Relaxed structures: CsGaS2

One point defect at a time was put into CsGaS2: S vacancy; Cs vacancy; Cs interstitial. The perfect cell has 32 atoms. Its lattice was held, and the atoms relaxed.

CsGaS2 (C2/c), relaxed in PBE (GPAW):
{"group": "C2/c", "cell": {"a": 7.732, "b": 12.39, "c": 6.007, "beta": 112.87}, "sites": [["Cs", "4e", 0, 0.3563, 0.75], ["Ga", "4e", 0, 0.0039, 0.25], ["S", "8f", 0.1788, 0.0997, 0.5959]]}

A neutral S vacancy in CsGaS2 (C2/c), 32-atom cell, relaxed in PBE (GPAW):
31
Lattice="6.2327 6.1952 -5.4984 6.2327 -6.1952 -5.4984 -2.9985 0 -11.0862" pbc="T T T"
Ga 8.938 0.073 -20.714
S 7.205 -1.207 -19.821
Ga 7.722 -0.003 -17.896
S 5.998 1.289 -17.021
S 4.482 5.038 -16.093
S 8.248 -1.176 -15.945
Cs 2.662 1.799 -15.31
Ga 6.487 0.091 -15.085
S 4.736 -1.213 -14.274
S 3.247 -4.947 -13.271
S 6.958 1.24 -13.118
Cs 1.44 -1.777 -12.706
Cs 9.197 -1.839 -12.35
Ga 5.214 -0.09 -12.28
Cs 5.129 4.316 -12.272
S 3.41 1.079 -11.398
S 5.763 -1.296 -10.368
Cs 4.232 -4.473 -9.682
Cs 0.242 1.851 -9.703
Cs 7.913 1.745 -9.573
Ga 4.053 0.008 -9.391
S 6.291 4.973 -8.866
S 4.921 1.431 -7.639
Ga 3.082 -0.054 -7.137
Cs 6.854 -1.73 -6.863
S 1.208 1.107 -6.296
S 5.137 -4.955 -6.062
S 3.512 -1.297 -5.179
Ga 1.791 0.01 -4.325
S 2.35 1.25 -2.419
Ga 0.648 -0.018 -1.461

A neutral Cs vacancy in CsGaS2 (C2/c), 32-atom cell, relaxed in PBE (GPAW):
{"group": "C2", "cell": {"a": 16.623, "b": 12.39, "c": 11.485, "beta": 116.28}, "sites": [["Cs", "2a", 0, 0.4568, 0], ["Cs", "4c", 0.1147, 0.6839, 0.3884], ["Cs", "4c", 0.1203, 0.1523, 0.8444], ["Cs", "4c", 0.2386, 0.9573, 0.2482], ["Ga", "2a", 0, 0.8084, 0], ["Ga", "2b", 0, 0.3254, 0.5], ["Ga", "4c", 0.1212, 0.3181, 0.3678], ["Ga", "4c", 0.1306, 0.8009, 0.8844], ["Ga", "4c", 0.2443, 0.3155, 0.2394], ["S", "4c", 0.002, 0.9039, 0.8284], ["S", "4c", 0.0069, 0.4206, 0.6784], ["S", "4c", 0.1145, 0.2163, 0.1938], ["S", "4c", 0.1283, 0.2242, 0.5466], ["S", "4c", 0.1299, 0.7064, 0.0589], ["S", "4c", 0.1333, 0.7033, 0.7139], ["S", "4c", 0.2406, 0.4041, 0.0588], ["S", "4c", 0.2479, 0.4195, 0.4099]]}

A neutral Cs interstitial in CsGaS2 (C2/c), 32-atom cell, spin-polarized, relaxed in PBE (GPAW):
33
Lattice="6.2327 6.1952 -5.4984 6.2327 -6.1952 -5.4984 -2.9985 0 -11.0862" pbc="T T T"
Ga 8.87 0.469 -20.55
S 9.347 0.871 -17.88
Ga 7.362 -0.216 -17.836
S 5.582 1.219 -17.224
S 7.155 -1.644 -15.972
Cs 2.444 2.335 -15.463
Ga 5.988 0.213 -15.216
S 4.026 -0.348 -14.045
Cs 5.334 -3.366 -13.566
S 7.151 1.308 -13.539
Cs 9.284 -1.683 -12.757
Cs 5.642 4.573 -12.733
Cs 1.137 -2.251 -12.565
Ga 5.386 0.433 -12.337
S 4.335 1.949 -10.977
Cs 1.096 1.268 -10.909
S 6.001 -1.164 -10.741
S -1.743 -0.878 -10.492
Cs 7.983 1.756 -9.794
Ga 4.496 0.14 -9.532
Cs 4.367 -4.22 -9.447
S 2.648 -1.139 -8.95
S 10.048 -1.018 -8.865
S 6.286 4.889 -8.729
S 5.01 1.04 -7.484
Ga 3.101 -0.119 -6.894
Cs 6.815 -1.891 -6.698
S 4.892 -4.951 -6.224
S 1.353 1.198 -6.136
S 3.435 -1.398 -4.998
Ga 1.733 -0.044 -4.193
S 2.162 1.378 -2.445
Ga 0.512 0.067 -1.384
